Crystal record: TaNb2Ru9 (Cmmm)

The starting structure is that of NbRu3 (Pm-3m), with 1/3 of the Nb replaced by Ta in one ordered arrangement.

How was it computed?
r2SCAN: meta-GGA DFT (VASP), gave the structure
PET-OMat-S: machine-learned potential, relaxed for itself

Computing times, on virtual CPUs of a shared Intel Xeon server
Method | k-points | One run
r2SCAN (VASP) | 6×6×8 | not given
r2SCAN (GPAW) | 6×6×8 | 8.2 min on 8 CPUs
PET-OMat-S | n/a | under 1 s on 1 CPU
One run is the wall time to compute the 12-atom cell from scratch, at fixed geometry with those k-points, plus any analysis of its bands, orbitals and charges, which differs between methods.

The density of states is a broadened average over interpolated bands, and can be 20% or more from the value at the Fermi level itself. The k-mesh alone can make changes of about 3% in the density of states, so its trend here is hardly resolved.

Where are the atoms?
Orthorhombic, Cmmm (No. 65), with a = 5.479 Å, b = 16.439 Å, c = 3.878 Å
Nb 4i (0, 0.1665, 0)
Ru 4i (0, 0.3332, 0), 4f (1/4, 1/4, 1/2), 2a (0, 0, 0), 8q (0.250, 0.0833, 1/2)
Ta 2b (0, 1/2, 0)

What does the calculation predict?
Formation energy (eV/atom): r2SCAN gives −0.173, PET-OMat-S gives −0.128
Volume per atom (Å³): r2SCAN gives 14.55, PET-OMat-S gives 14.82
Bulk modulus (GPa): PET-OMat-S gives 253
Density of states within 0.4 eV of E_F (states/eV per atom): r2SCAN gives 1.08

It has no band gap in r2SCAN, and the states at the Fermi level are mainly Ru d.

What is known of its stability?
At 0 K, PET-OMat-S finds no imaginary vibration in a supercell of 24 atoms.